Relaxed structures: Ca6SnPbNF

In Ca6SnPbNF, every Ca atom was replaced by Mg or Sr. Each began in the structure of Ca6SnPbNF, and the atoms and the lattice relaxed within its symmetry.

Ca6SnPbNF (F-43m), relaxed in r2SCAN (our DFT code):
{"group": "F-43m", "cell": {"a": 9.803}, "sites": [["Ca", "24f", 0, 0, 0.2408], ["F", "4b", 0, 0, 0.5], ["N", "4a", 0, 0, 0], ["Pb", "4c", 0.25, 0.25, 0.25], ["Sn", "4d", 0.25, 0.25, 0.75]]}

Ca6SnPbNF (F-43m), relaxed in revTPSS (VASP):
{"group": "F-43m", "cell": {"a": 9.832}, "sites": [["Ca", "24f", 0, 0, 0.2414], ["F", "4b", 0, 0, 0.5], ["N", "4a", 0, 0, 0], ["Pb", "4c", 0.25, 0.25, 0.25], ["Sn", "4d", 0.25, 0.25, 0.75]]}

Ca6SnPbNF (F-43m), relaxed in B3LYP (our DFT code):
{"group": "F-43m", "cell": {"a": 9.898}, "sites": [["Ca", "24f", 0, 0, 0.24], ["F", "4b", 0, 0, 0.5], ["N", "4a", 0, 0, 0], ["Pb", "4c", 0.25, 0.25, 0.25], ["Sn", "4d", 0.25, 0.25, 0.75]]}

Mg6SnPbNF (F-43m), relaxed in PBEsol (our DFT code):
{"group": "F-43m", "cell": {"a": 8.893}, "sites": [["F", "4b", 0, 0, 0.5], ["Mg", "24f", 0, 0, 0.2392], ["N", "4a", 0, 0, 0], ["Pb", "4c", 0.25, 0.25, 0.25], ["Sn", "4d", 0.25, 0.25, 0.75]]}

Mg6SnPbNF (F-43m), relaxed in revTPSS (VASP):
{"group": "F-43m", "cell": {"a": 8.908}, "sites": [["F", "4b", 0, 0, 0.5], ["Mg", "24f", 0, 0, 0.2396], ["N", "4a", 0, 0, 0], ["Pb", "4c", 0.25, 0.25, 0.25], ["Sn", "4d", 0.25, 0.25, 0.75]]}

Mg6SnPbNF (F-43m), relaxed in HSE06 (our DFT code):
{"group": "F-43m", "cell": {"a": 8.891}, "sites": [["F", "4b", 0, 0, 0.5], ["Mg", "24f", 0, 0, 0.2385], ["N", "4a", 0, 0, 0], ["Pb", "4c", 0.25, 0.25, 0.25], ["Sn", "4d", 0.25, 0.25, 0.75]]}

Mg6SnPbNF (F-43m), relaxed in B3LYP (our DFT code):
{"group": "F-43m", "cell": {"a": 8.941}, "sites": [["F", "4b", 0, 0, 0.5], ["Mg", "24f", 0, 0, 0.2378], ["N", "4a", 0, 0, 0], ["Pb", "4c", 0.25, 0.25, 0.25], ["Sn", "4d", 0.25, 0.25, 0.75]]}

Mg6SnPbNF (F-43m), relaxed in LDA (SIESTA):
{"group": "F-43m", "cell": {"a": 8.83}, "sites": [["F", "4b", 0, 0, 0.5], ["Mg", "24f", 0, 0, 0.2402], ["N", "4a", 0, 0, 0], ["Pb", "4c", 0.25, 0.25, 0.25], ["Sn", "4d", 0.25, 0.25, 0.75]]}

Sr6SnPbNF (F-43m), relaxed in PBEsol (our DFT code):
{"group": "F-43m", "cell": {"a": 10.354}, "sites": [["F", "4b", 0, 0, 0.5], ["N", "4a", 0, 0, 0], ["Pb", "4c", 0.25, 0.25, 0.25], ["Sn", "4d", 0.25, 0.25, 0.75], ["Sr", "24f", 0, 0, 0.2419]]}

Sr6SnPbNF (F-43m), relaxed in revTPSS (VASP):
{"group": "F-43m", "cell": {"a": 10.461}, "sites": [["F", "4b", 0, 0, 0.5], ["N", "4a", 0, 0, 0], ["Pb", "4c", 0.25, 0.25, 0.25], ["Sn", "4d", 0.25, 0.25, 0.75], ["Sr", "24f", 0, 0, 0.2422]]}

Sr6SnPbNF (F-43m), relaxed in B3LYP (our DFT code):
{"group": "F-43m", "cell": {"a": 10.575}, "sites": [["F", "4b", 0, 0, 0.5], ["N", "4a", 0, 0, 0], ["Pb", "4c", 0.25, 0.25, 0.25], ["Sn", "4d", 0.25, 0.25, 0.75], ["Sr", "24f", 0, 0, 0.2409]]}

Sr6SnPbNF (F-43m), held on the lattice of Ca6SnPbNF, relaxed in r2SCAN (our DFT code):
{"group": "F-43m", "cell": {"a": 9.804}, "sites": [["F", "4b", 0, 0, 0.5], ["N", "4a", 0, 0, 0], ["Pb", "4c", 0.25, 0.25, 0.25], ["Sn", "4d", 0.25, 0.25, 0.75], ["Sr", "24f", 0, 0, 0.2451]]}

Sr6SnPbNF (F-43m), held on the lattice of Ca6SnPbNF, relaxed in PBEsol (our DFT code):
{"group": "F-43m", "cell": {"a": 9.724}, "sites": [["F", "4b", 0, 0, 0.5], ["N", "4a", 0, 0, 0], ["Pb", "4c", 0.25, 0.25, 0.25], ["Sn", "4d", 0.25, 0.25, 0.75], ["Sr", "24f", 0, 0, 0.2452]]}

Sr6SnPbNF (F-43m), held on the lattice of Ca6SnPbNF, relaxed in revTPSS (VASP):
{"group": "F-43m", "cell": {"a": 9.832}, "sites": [["F", "4b", 0, 0, 0.5], ["N", "4a", 0, 0, 0], ["Pb", "4c", 0.25, 0.25, 0.25], ["Sn", "4d", 0.25, 0.25, 0.75], ["Sr", "24f", 0, 0, 0.2454]]}

Sr6SnPbNF (F-43m), held on the lattice of Ca6SnPbNF, relaxed in B3LYP (our DFT code):
{"group": "F-43m", "cell": {"a": 9.898}, "sites": [["F", "4b", 0, 0, 0.5], ["N", "4a", 0, 0, 0], ["Pb", "4c", 0.25, 0.25, 0.25], ["Sn", "4d", 0.25, 0.25, 0.75], ["Sr", "24f", 0, 0, 0.2445]]}

Sr6SnPbNF (F-43m), held on the lattice of Ca6SnPbNF, relaxed in LDA (SIESTA):
{"group": "F-43m", "cell": {"a": 9.584}, "sites": [["F", "4b", 0, 0, 0.5], ["N", "4a", 0, 0, 0], ["Pb", "4c", 0.25, 0.25, 0.25], ["Sn", "4d", 0.25, 0.25, 0.75], ["Sr", "24f", 0, 0, 0.2463]]}
